Relaxed structures: Ti3Co2Ni

A uniaxial stress strained Ti3Co2Ni along [001]. Positive strain is tensile. Indices refer to the conventional cell of the ordered crystal (C2/c). The atoms and the rest of the lattice relaxed, so that the only stress is the imposed one.

Ti3Co2Ni (C2/c), -0.75% uniaxial strain along [001], relaxed in r2SCAN (VASP):
{"group": "C2/c", "cell": {"a": 4.944, "b": 13.593, "c": 4.911, "beta": 106.37}, "sites": [["Co", "4c", 0.25, 0.25, 0], ["Co", "4e", 0, 0.3927, 0.25], ["Ni", "4e", 0, 0.1091, 0.25], ["Ti", "4d", 0.25, 0.25, 0.5], ["Ti", "4e", 0, 0.0764, 0.75], ["Ti", "4e", 0, 0.4276, 0.75]]}

Ti3Co2Ni (C2/c), -0.75% uniaxial strain along [001], relaxed in PBEsol (VASP):
{"group": "C2/c", "cell": {"a": 4.904, "b": 13.5, "c": 4.873, "beta": 105.89}, "sites": [["Co", "4c", 0.25, 0.25, 0], ["Co", "4e", 0, 0.393, 0.25], ["Ni", "4e", 0, 0.109, 0.25], ["Ti", "4d", 0.25, 0.25, 0.5], ["Ti", "4e", 0, 0.0762, 0.75], ["Ti", "4e", 0, 0.4278, 0.75]]}

Ti3Co2Ni (C2/c), -1.5% uniaxial strain along [001], relaxed in r2SCAN (VASP):
{"group": "C2/c", "cell": {"a": 4.947, "b": 13.631, "c": 4.874, "beta": 106.01}, "sites": [["Co", "4c", 0.25, 0.25, 0], ["Co", "4e", 0, 0.3926, 0.25], ["Ni", "4e", 0, 0.1094, 0.25], ["Ti", "4d", 0.25, 0.25, 0.5], ["Ti", "4e", 0, 0.0761, 0.75], ["Ti", "4e", 0, 0.4277, 0.75]]}

Ti3Co2Ni (C2/c), -1.5% uniaxial strain along [001], relaxed in PBEsol (VASP):
{"group": "C2/c", "cell": {"a": 4.906, "b": 13.539, "c": 4.836, "beta": 105.48}, "sites": [["Co", "4c", 0.25, 0.25, 0], ["Co", "4e", 0, 0.1072, 0.25], ["Ni", "4e", 0, 0.3907, 0.25], ["Ti", "4d", 0.25, 0.25, 0.5], ["Ti", "4e", 0, 0.0721, 0.75], ["Ti", "4e", 0, 0.4241, 0.75]]}

Ti3Co2Ni (C2/c), -2.25% uniaxial strain along [001], relaxed in r2SCAN (VASP):
{"group": "C2/c", "cell": {"a": 4.949, "b": 13.671, "c": 4.836, "beta": 105.59}, "sites": [["Co", "4c", 0.25, 0.25, 0], ["Co", "4e", 0, 0.3924, 0.25], ["Ni", "4e", 0, 0.1097, 0.25], ["Ti", "4d", 0.25, 0.25, 0.5], ["Ti", "4e", 0, 0.0758, 0.75], ["Ti", "4e", 0, 0.4278, 0.75]]}

Ti3Co2Ni (C2/c), -2.25% uniaxial strain along [001], relaxed in PBEsol (VASP):
{"group": "C2/c", "cell": {"a": 4.909, "b": 13.577, "c": 4.799, "beta": 105.06}, "sites": [["Co", "4c", 0.25, 0.25, 0], ["Co", "4e", 0, 0.1073, 0.25], ["Ni", "4e", 0, 0.3904, 0.25], ["Ti", "4d", 0.25, 0.25, 0.5], ["Ti", "4e", 0, 0.072, 0.75], ["Ti", "4e", 0, 0.4244, 0.75]]}

Ti3Co2Ni (C2/c), -2.25% uniaxial strain along [001], other dimensions held, relaxed in r2SCAN (VASP):
{"group": "C2/c", "cell": {"a": 4.933, "b": 13.558, "c": 4.838, "beta": 106.34}, "sites": [["Co", "4c", 0.25, 0.25, 0], ["Co", "4e", 0, 0.3928, 0.25], ["Ni", "4e", 0, 0.1091, 0.25], ["Ti", "4d", 0.25, 0.25, 0.5], ["Ti", "4e", 0, 0.0759, 0.75], ["Ti", "4e", 0, 0.4277, 0.75]]}

Ti3Co2Ni (C2/c), -2.25% uniaxial strain along [001], other dimensions held, relaxed in PBEsol (VASP):
{"group": "C2/c", "cell": {"a": 4.894, "b": 13.461, "c": 4.8, "beta": 105.93}, "sites": [["Co", "4c", 0.25, 0.25, 0], ["Co", "4e", 0, 0.1069, 0.25], ["Ni", "4e", 0, 0.3911, 0.25], ["Ti", "4d", 0.25, 0.25, 0.5], ["Ti", "4e", 0, 0.0722, 0.75], ["Ti", "4e", 0, 0.4243, 0.75]]}
